Relaxed structures: TiNbCSn

One point defect at a time was put into TiNbCSn: Nb-on-Ti antisite; Ti-on-Nb antisite. The perfect cell has 32 atoms. Its lattice was held, and the atoms relaxed.

A neutral Nb-on-Ti antisite in TiNbCSn (P-3m1), 32-atom cell, relaxed in r2SCAN:
{"group": "P3m1", "cell": {"a": 6.419, "c": 13.801}, "sites": [["C", "1a", 0, 0, 0.5], ["C", "1a", 0, 0, 0.999], ["C", "3d", 0.0001, 0.5, 0.5003], ["C", "3d", 0.5018, 0.0035, 0.9989], ["Nb", "1b", "1/3", "2/3", 0.0813], ["Nb", "1b", "1/3", "2/3", 0.4165], ["Nb", "1c", "2/3", "1/3", 0.5841], ["Nb", "3d", 0.1665, 0.3331, 0.5844], ["Nb", "3d", 0.3336, 0.1668, 0.416], ["Sn", "1b", "1/3", "2/3", 0.7537], ["Sn", "1c", "2/3", "1/3", 0.2466], ["Sn", "3d", 0.1655, 0.331, 0.247], ["Sn", "3d", 0.3333, 0.1667, 0.7538], ["Ti", "1c", "2/3", "1/3", 0.9202], ["Ti", "3d", 0.1664, 0.3328, 0.9197], ["Ti", "3d", 0.3323, 0.1661, 0.0795]]}

A neutral Nb-on-Ti antisite in TiNbCSn (P-3m1), 32-atom cell, relaxed in PBEsol:
{"group": "P3m1", "cell": {"a": 6.365, "c": 13.724}, "sites": [["C", "1a", 0, 0, 0.5001], ["C", "1a", 0, 0, 0.9991], ["C", "3d", 0.0001, 0.5, 0.5003], ["C", "3d", 0.5016, 0.0033, 0.9988], ["Nb", "1b", "1/3", "2/3", 0.0813], ["Nb", "1b", "1/3", "2/3", 0.4162], ["Nb", "1c", "2/3", "1/3", 0.5844], ["Nb", "3d", 0.1666, 0.3332, 0.5847], ["Nb", "3d", 0.3335, 0.1668, 0.4157], ["Sn", "1b", "1/3", "2/3", 0.7541], ["Sn", "1c", "2/3", "1/3", 0.2462], ["Sn", "3d", 0.1655, 0.331, 0.2467], ["Sn", "3d", 0.3333, 0.1667, 0.7541], ["Ti", "1c", "2/3", "1/3", 0.9202], ["Ti", "3d", 0.1663, 0.3326, 0.9197], ["Ti", "3d", 0.3324, 0.1662, 0.0794]]}

A neutral Ti-on-Nb antisite in TiNbCSn (P-3m1), 32-atom cell, relaxed in r2SCAN:
{"group": "P3m1", "cell": {"a": 6.419, "c": 13.801}, "sites": [["C", "1a", 0, 0, 0.0001], ["C", "1a", 0, 0, 0.4995], ["C", "3d", 0.0064, 0.5032, 0.4983], ["C", "3d", 0.5, 0.0001, 0.0004], ["Nb", "1c", "2/3", "1/3", 0.5837], ["Nb", "3d", 0.1672, 0.3343, 0.5843], ["Nb", "3d", 0.3351, 0.1675, 0.4155], ["Sn", "1b", "1/3", "2/3", 0.754], ["Sn", "1c", "2/3", "1/3", 0.246], ["Sn", "3d", 0.1676, 0.3352, 0.2469], ["Sn", "3d", 0.3341, 0.1671, 0.7538], ["Ti", "1b", "1/3", "2/3", 0.0803], ["Ti", "1b", "1/3", "2/3", 0.417], ["Ti", "1c", "2/3", "1/3", 0.9207], ["Ti", "3d", 0.1667, 0.3335, 0.9206], ["Ti", "3d", 0.3327, 0.1664, 0.0798]]}

A neutral Ti-on-Nb antisite in TiNbCSn (P-3m1), 32-atom cell, relaxed in PBEsol:
{"group": "P3m1", "cell": {"a": 6.365, "c": 13.724}, "sites": [["C", "1c", "2/3", "1/3", 0.0001], ["C", "1c", "2/3", "1/3", 0.4996], ["C", "3d", 0.1641, 0.3281, 0.4984], ["C", "3d", 0.1667, 0.3334, 0.0003], ["Nb", "1b", "1/3", "2/3", 0.584], ["Nb", "3d", 0.0013, 0.5006, 0.4151], ["Nb", "3d", 0.3323, 0.1661, 0.5845], ["Sn", "1a", 0, 0, 0.7543], ["Sn", "1b", "1/3", "2/3", 0.2456], ["Sn", "3d", 0.0006, 0.5003, 0.7541], ["Sn", "3d", 0.3313, 0.1656, 0.2466], ["Ti", "1a", 0, 0, 0.0802], ["Ti", "1a", 0, 0, 0.4169], ["Ti", "1b", "1/3", "2/3", 0.9207], ["Ti", "3d", 0.3332, 0.1666, 0.9207], ["Ti", "3d", 0.5003, 0.0005, 0.0798]]}
